Relaxed structures: Mg2Cu3Si

In Mg2Cu3Si, a fraction x of the Mg atoms was replaced by Cd. Every composition used one cell of 12 atoms with 4 of these sites, and the atoms and the lattice relaxed.

Mg2Cu3Si (P63/mmc), relaxed in r2SCAN (VASP):
{"group": "P6_3/mmc", "cell": {"a": 4.979, "c": 7.814}, "sites": [["Cu", "6h", 0.1684, 0.3368, 0.75], ["Mg", "4f", "1/3", "2/3", 0.0609], ["Si", "2a", 0, 0, 0]]}

Mg2Cu3Si (P63/mmc), relaxed in PBEsol (Quantum ESPRESSO):
{"group": "P6_3/mmc", "cell": {"a": 4.963, "c": 7.777}, "sites": [["Cu", "6h", 0.1685, 0.3371, 0.75], ["Mg", "4f", "1/3", "2/3", 0.0614], ["Si", "2a", 0, 0, 0]]}

Mg3CdCu6Si2 (P3m1), relaxed in PBEsol (Quantum ESPRESSO):
{"group": "P3m1", "cell": {"a": 4.978, "c": 7.779}, "sites": [["Cd", "1b", "1/3", "2/3", 0.0641], ["Cu", "3d", 0.1683, 0.3365, 0.749], ["Cu", "3d", 0.3368, 0.1684, 0.2507], ["Mg", "1b", "1/3", "2/3", 0.4375], ["Mg", "1c", "2/3", "1/3", 0.5619], ["Mg", "1c", "2/3", "1/3", 0.9392], ["Si", "1a", 0, 0, 0.4997], ["Si", "1a", 0, 0, 0.9984]]}

MgCdCu3Si (P63mc), relaxed in PBEsol (Quantum ESPRESSO):
{"group": "P6_3mc", "cell": {"a": 4.995, "c": 7.775}, "sites": [["Cd", "2b", "1/3", "2/3", 0.4356], ["Cu", "6c", 0.1681, 0.3362, 0.7504], ["Mg", "2b", "1/3", "2/3", 0.0617], ["Si", "2a", 0, 0, 0.0016]]}

MgCd3Cu6Si2 (P3m1), relaxed in PBEsol (Quantum ESPRESSO):
{"group": "P3m1", "cell": {"a": 5.02, "c": 7.781}, "sites": [["Cd", "1b", "1/3", "2/3", 0.433], ["Cd", "1c", "2/3", "1/3", 0.5641], ["Cd", "1c", "2/3", "1/3", 0.9394], ["Cu", "3d", 0.1681, 0.3361, 0.7506], ["Cu", "3d", 0.3351, 0.1676, 0.2498], ["Mg", "1b", "1/3", "2/3", 0.0609], ["Si", "1a", 0, 0, 0.0007], ["Si", "1a", 0, 0, 0.5006]]}

Cd2Cu3Si (P63/mmc), relaxed in PBEsol (Quantum ESPRESSO):
{"group": "P6_3/mmc", "cell": {"a": 5.046, "c": 7.779}, "sites": [["Cd", "4f", "1/3", "2/3", 0.063], ["Cu", "6h", 0.1675, 0.335, 0.75], ["Si", "2a", 0, 0, 0]]}
